Relaxed structures: BiVO4

Films of BiVO4 with (010) faces were cut to different thicknesses. Each has the bulk's composition, and bare surfaces. The in-plane lattice was held at the bulk's, and all atoms relaxed.

BiVO4 (Pbcn), relaxed in HSE06:
{"group": "Pbcn", "cell": {"a": 5.015, "b": 12.027, "c": 5.348}, "sites": [["Bi", "4c", 0, 0.1099, 0.75], ["O", "8d", 0.1441, 0.3091, 0.546], ["O", "8d", 0.2426, 0.0349, 0.4122], ["V", "4c", 0, 0.3923, 0.75]]}

BiVO4 (Pbcn), relaxed in r2SCAN+rVV10:
{"group": "Pbcn", "cell": {"a": 5.008, "b": 11.92, "c": 5.264}, "sites": [["Bi", "4c", 0, 0.117, 0.75], ["O", "8d", 0.1471, 0.3069, 0.5422], ["O", "8d", 0.2448, 0.034, 0.4168], ["V", "4c", 0, 0.394, 0.75]]}

The (010) surface of BiVO4 (Pbcn), 5.9 Å film, relaxed in HSE06:
12
Lattice="5.3473 0 0 0 5.0148 0 0 0 17.5942" pbc="T T F"
O 2.876 1.801 6.507
O 5.145 3.213 6.507
V 4.01 2.507 7.432
Bi 1.337 0 7.569
O 4.865 1.182 8.347
O 3.156 3.833 8.347
O 2.192 1.182 9.247
O 0.482 3.833 9.247
Bi 4.01 0 10.025
V 1.337 2.507 10.162
O 0.202 1.801 11.088
O 2.472 3.213 11.088

The (010) surface of BiVO4 (Pbcn), 5.9 Å film, relaxed in PBEsol:
12
Lattice="5.2784 0 0 0 5.024 0 0 0 17.5942" pbc="T T F"
O 2.815 1.781 6.51
O 5.103 3.243 6.51
Bi 1.32 0 7.521
V 3.959 2.512 7.452
O 4.824 1.192 8.349
O 3.094 3.832 8.349
O 2.185 1.192 9.245
O 0.454 3.832 9.245
Bi 3.959 0 10.073
V 1.32 2.512 10.142
O 0.176 1.781 11.084
O 2.464 3.243 11.084

The (010) surface of BiVO4 (Pbcn), 5.9 Å film, relaxed in r2SCAN:
12
Lattice="5.3062 0 0 0 5.023 0 0 0 17.5942" pbc="T T F"
O 2.833 1.796 6.508
O 5.126 3.227 6.508
V 3.98 2.512 7.447
Bi 1.327 0 7.528
O 4.84 1.186 8.353
O 3.119 3.837 8.353
O 2.187 1.186 9.241
O 0.466 3.837 9.241
Bi 3.98 0 10.066
V 1.327 2.512 10.147
O 0.18 1.796 11.086
O 2.473 3.227 11.086

The (010) surface of BiVO4 (Pbcn), 5.9 Å film, relaxed in r2SCAN+rVV10:
12
Lattice="5.2638 0 0 0 5.0077 0 0 0 17.5942" pbc="T T F"
O 2.8 1.79 6.512
O 5.095 3.218 6.512
Bi 1.316 0 7.513
V 3.948 2.504 7.454
O 4.805 1.182 8.357
O 3.09 3.825 8.357
O 2.174 1.182 9.237
O 0.458 3.825 9.237
Bi 3.948 0 10.081
V 1.316 2.504 10.14
O 0.169 1.79 11.083
O 2.463 3.218 11.083

The (010) surface of BiVO4 (Pbcn), 11.9 Å film, relaxed in HSE06:
24
Lattice="5.3473 0 0 0 5.0148 0 0 0 23.5252" pbc="T T F"
O 2.889 1.774 6.455
O 5.132 3.241 6.455
V 4.01 2.507 7.383
Bi 1.337 0 7.49
O 4.887 1.206 8.304
O 3.134 3.808 8.304
O 2.184 1.187 9.178
O 0.489 3.827 9.178
Bi 4.01 0 10.027
V 1.337 2.507 10.05
O 0.227 1.815 11.039
O 2.446 3.2 11.039
O 2.901 0.692 12.486
O 5.12 4.322 12.486
V 4.01 0 13.475
Bi 1.337 2.507 13.498
O 4.858 1.32 14.347
O 3.163 3.695 14.347
O 2.213 1.301 15.221
O 0.461 3.714 15.221
Bi 4.01 2.507 16.035
V 1.337 0 16.142
O 0.216 0.733 17.07
O 2.458 4.282 17.07

The (010) surface of BiVO4 (Pbcn), 11.9 Å film, relaxed in PBEsol:
24
Lattice="5.2784 0 0 0 5.024 0 0 0 23.5252" pbc="T T F"
O 2.839 1.742 6.509
O 5.079 3.282 6.509
Bi 1.32 0 7.491
V 3.959 2.512 7.456
O 4.857 1.23 8.368
O 3.06 3.794 8.368
O 2.178 1.192 9.22
O 0.461 3.832 9.22
Bi 3.959 0 10.147
V 1.32 2.512 10.059
O 0.208 1.805 11.089
O 2.431 3.219 11.089
O 2.847 0.707 12.436
O 5.07 4.317 12.436
Bi 1.32 2.512 13.379
V 3.959 0 13.466
O 4.818 1.32 14.305
O 3.1 3.704 14.305
O 2.218 1.282 15.157
O 0.421 3.742 15.157
Bi 3.959 2.512 16.034
V 1.32 0 16.069
O 0.2 0.77 17.016
O 2.439 4.254 17.016

The (010) surface of BiVO4 (Pbcn), 11.9 Å film, relaxed in r2SCAN:
24
Lattice="5.3062 0 0 0 5.023 0 0 0 23.5252" pbc="T T F"
O 2.852 1.76 6.473
O 5.107 3.263 6.473
V 3.98 2.512 7.415
Bi 1.327 0 7.468
O 4.868 1.219 8.332
O 3.092 3.804 8.332
O 2.178 1.189 9.191
O 0.475 3.834 9.191
V 1.327 2.512 10.047
Bi 3.98 0 10.097
O 0.208 1.813 11.063
O 2.445 3.21 11.063
O 2.861 0.699 12.462
O 5.098 4.324 12.462
Bi 1.327 2.512 13.428
V 3.98 0 13.478
O 4.831 1.322 14.334
O 3.128 3.701 14.334
O 2.215 1.292 15.193
O 0.439 3.731 15.193
V 1.327 0 16.111
Bi 3.98 2.512 16.057
O 0.199 0.752 17.052
O 2.454 4.271 17.052

The (010) surface of BiVO4 (Pbcn), 11.9 Å film, relaxed in r2SCAN+rVV10:
24
Lattice="5.2638 0 0 0 5.0077 0 0 0 23.5252" pbc="T T F"
O 2.822 1.751 6.491
O 5.074 3.256 6.491
V 3.948 2.504 7.437
Bi 1.316 0 7.468
O 4.835 1.218 8.353
O 3.06 3.79 8.353
O 2.165 1.184 9.202
O 0.467 3.823 9.202
Bi 3.948 0 10.13
V 1.316 2.504 10.051
O 0.196 1.809 11.075
O 2.435 3.199 11.075
O 2.828 0.695 12.45
O 5.067 4.313 12.45
Bi 1.316 2.504 13.395
V 3.948 0 13.474
O 4.796 1.319 14.323
O 3.099 3.688 14.323
O 2.204 1.286 15.172
O 0.428 3.722 15.172
V 1.316 0 16.088
Bi 3.948 2.504 16.057
O 0.19 0.752 17.034
O 2.442 4.255 17.034

The (010) surface of BiVO4 (Pbcn), 17.8 Å film, relaxed in HSE06:
36
Lattice="5.3473 0 0 0 5.0148 0 0 0 29.4562" pbc="T T F"
O 2.889 1.774 6.412
O 5.132 3.241 6.412
V 4.01 2.507 7.34
Bi 1.337 0 7.443
O 4.887 1.206 8.26
O 3.134 3.809 8.26
O 2.186 1.19 9.132
O 0.488 3.825 9.132
Bi 4.01 0 9.987
V 1.337 2.507 10.001
O 0.232 1.809 10.993
O 2.442 3.205 10.993
O 2.911 0.714 12.43
O 5.11 4.301 12.43
V 4.01 0 13.424
Bi 1.337 2.507 13.417
O 4.873 1.295 14.304
O 3.148 3.72 14.304
O 2.2 1.295 15.152
O 0.474 3.72 15.152
V 1.337 0 16.033
Bi 4.01 2.507 16.039
O 0.237 0.714 17.027
O 2.436 4.301 17.027
O 2.906 1.809 18.463
O 5.115 3.205 18.463
Bi 1.337 0 19.469
V 4.01 2.507 19.456
O 4.86 1.19 20.324
O 3.161 3.825 20.324
O 2.214 1.206 21.196
O 0.46 3.809 21.196
Bi 4.01 0 22.013
V 1.337 2.507 22.116
O 0.216 1.774 23.045
O 2.458 3.241 23.045

The (010) surface of BiVO4 (Pbcn), 17.8 Å film, relaxed in PBEsol:
36
Lattice="5.2784 0 0 0 5.024 0 0 0 29.4562" pbc="T T F"
O 2.841 1.74 6.509
O 5.076 3.284 6.509
Bi 1.32 0 7.488
V 3.959 2.512 7.457
O 4.861 1.232 8.369
O 3.057 3.792 8.369
O 2.182 1.194 9.216
O 0.457 3.83 9.216
V 1.32 2.512 10.05
Bi 3.959 0 10.153
O 0.215 1.796 11.086
O 2.424 3.228 11.086
O 2.864 0.736 12.428
O 5.053 4.288 12.428
Bi 1.32 2.512 13.346
V 3.959 0 13.466
O 4.841 1.283 14.324
O 3.077 3.741 14.324
O 2.202 1.283 15.132
O 0.437 3.741 15.132
V 1.32 0 15.99
Bi 3.959 2.512 16.111
O 0.225 0.736 17.028
O 2.414 4.288 17.028
O 2.855 1.796 18.37
O 5.063 3.228 18.37
Bi 1.32 0 19.304
V 3.959 2.512 19.406
O 4.821 1.194 20.24
O 3.097 3.83 20.24
O 2.221 1.232 21.087
O 0.418 3.792 21.087
Bi 3.959 0 21.968
V 1.32 2.512 21.999
O 0.202 1.74 22.947
O 2.437 3.284 22.947

The (010) surface of BiVO4 (Pbcn), 17.8 Å film, relaxed in r2SCAN:
36
Lattice="5.3062 0 0 0 5.023 0 0 0 29.4562" pbc="T T F"
O 2.854 1.758 6.443
O 5.106 3.265 6.443
Bi 1.327 0 7.434
V 3.98 2.512 7.386
O 4.87 1.22 8.302
O 3.089 3.803 8.302
O 2.181 1.192 9.157
O 0.472 3.831 9.157
V 1.327 2.512 10.01
Bi 3.98 0 10.071
O 0.215 1.805 11.03
O 2.438 3.218 11.03
O 2.875 0.726 12.421
O 5.084 4.297 12.421
V 3.98 0 13.443
Bi 1.327 2.512 13.364
O 4.851 1.29 14.313
O 3.108 3.734 14.313
O 2.198 1.29 15.143
O 0.455 3.734 15.143
V 1.327 0 16.013
Bi 3.98 2.512 16.092
O 0.222 0.726 17.035
O 2.431 4.297 17.035
O 2.868 1.805 18.426
O 5.091 3.218 18.426
Bi 1.327 0 19.385
V 3.98 2.512 19.447
O 4.834 1.192 20.299
O 3.125 3.831 20.299
O 2.217 1.22 21.154
O 0.436 3.803 21.154
Bi 3.98 0 22.022
V 1.327 2.512 22.071
O 0.2 1.758 23.013
O 2.453 3.265 23.013

The (010) surface of BiVO4 (Pbcn), 17.8 Å film, relaxed in r2SCAN+rVV10:
36
Lattice="5.2638 0 0 0 5.0077 0 0 0 29.4562" pbc="T T F"
O 2.824 1.748 6.476
O 5.072 3.26 6.476
Bi 1.316 0 7.45
V 3.948 2.504 7.422
O 4.839 1.221 8.338
O 3.057 3.787 8.338
O 2.168 1.186 9.184
O 0.464 3.821 9.184
V 1.316 2.504 10.028
Bi 3.948 0 10.122
O 0.204 1.8 11.057
O 2.428 3.208 11.057
O 2.843 0.723 12.424
O 5.053 4.284 12.424
Bi 1.316 2.504 13.345
V 3.948 0 13.454
O 4.818 1.284 14.318
O 3.078 3.724 14.318
O 2.186 1.284 15.138
O 0.446 3.724 15.138
V 1.316 0 16.002
Bi 3.948 2.504 16.111
O 0.211 0.723 17.032
O 2.421 4.284 17.032
O 2.836 1.8 18.399
O 5.06 3.208 18.399
Bi 1.316 0 19.334
V 3.948 2.504 19.428
O 4.799 1.186 20.272
O 3.096 3.821 20.272
O 2.207 1.221 21.118
O 0.425 3.787 21.118
Bi 3.948 0 22.006
V 1.316 2.504 22.034
O 0.192 1.748 22.981
O 2.44 3.26 22.981
